Relaxed structures: YGaAlN3

The amount of Zr in YGaAlN3 was varied, by putting it in place of one Y atom (site 1 of 2) in cells of 36 and 24 atoms. In each cell the atoms and the lattice relaxed.

Zr substituting for Y (site 1 of 2) in YGaAlN3 (Cm), 16.7% Zr, spin-polarized, relaxed in PBE (VASP):
36
Lattice="5.8438 -5.1829 0 -2.9093 -5.1827 5.1389 -2.9093 -5.1827 -5.1389" pbc="T T T"
Al 1.978 -10.466 -3.357
Ga -1.945 -7.812 -3.367
N 2.065 -8.576 -3.213
N -2.083 -5.866 -3.128
N 0.819 -11.05 -1.978
N 0.821 -5.854 -2
N -0.849 -8.529 -1.93
N -0.896 -3.312 -1.862
Ga 0.943 -12.993 -1.788
Al -0.952 -10.406 -1.768
Ga 0.955 -7.809 -1.821
Al -0.947 -5.226 -1.766
Y -1.788 -13.112 0
N -1.678 -10.745 0
Y -4.016 -10.56 0
Y 1.852 -10.518 0
N -4.068 -8.172 0
N 1.85 -8.09 0
Zr 4.053 -8.021 0
Y -1.802 -7.911 0
N 4.246 -5.754 0
N -1.653 -5.518 0
Y 1.884 -5.492 0
N 1.778 -2.99 0
Ga 0.943 -12.993 1.788
Al -0.952 -10.406 1.768
Ga 0.955 -7.809 1.821
Al -0.947 -5.226 1.766
N -0.849 -8.529 1.93
N -0.896 -3.312 1.862
N 0.819 -11.05 1.978
N 0.821 -5.854 2
N -2.083 -5.866 3.128
N 2.065 -8.576 3.213
Al 1.978 -10.466 3.357
Ga -1.945 -7.812 3.367

Zr substituting for Y (site 1 of 2) in YGaAlN3 (Cm), 25% Zr, relaxed in PBE (VASP):
24
Lattice="5.8314 -0.002 0 2.9157 -0.001 -5.1424 -0.0203 10.3304 0" pbc="T T T"
Al 1.938 5.119 -3.371
Ga 3.828 7.733 -3.359
Al 1.953 10.249 -3.377
Ga 3.852 2.526 -3.346
N 1.979 7.031 -3.283
N 2.045 1.802 -3.221
N 3.731 9.653 -3.15
N 3.706 4.504 -3.133
N 6.621 4.503 -2.01
N 6.647 9.652 -1.992
N 4.96 1.801 -1.921
N 4.895 7.03 -1.859
Ga 6.767 2.525 -1.797
Al 4.853 5.118 -1.771
Ga 6.743 7.732 -1.784
Al 4.869 10.248 -1.765
N 1.752 2.209 0
Y 4.03 2.464 0
N 4.163 4.82 0
Y 1.811 4.952 0
N 1.81 7.389 0
Zr 3.998 7.506 0
N 4.201 9.756 0
Y 1.86 10.091 0
